Relaxed structures: CdSiAs2

In CdSiAs2, a fraction x of the Cd atoms was replaced by Mg. Every composition used one cell of 8 atoms with 2 of these sites, and the atoms and the lattice relaxed.

CdSiAs2 (I-42d), relaxed in WC (SIESTA):
{"group": "I-42d", "cell": {"a": 5.922, "c": 11.031}, "sites": [["As", "8d", 0.2139, 0.25, 0.625], ["Cd", "4a", 0, 0, 0], ["Si", "4b", 0, 0, 0.5]]}

MgCdSi2As4 (I-4), relaxed in WC (SIESTA):
{"group": "I-4", "cell": {"a": 5.938, "c": 10.888}, "sites": [["As", "8g", 0.2142, 0.2478, 0.6265], ["Cd", "2a", 0, 0, 0], ["Mg", "2c", 0, 0.5, 0.25], ["Si", "2b", 0, 0, 0.5], ["Si", "2d", 0, 0.5, 0.75]]}
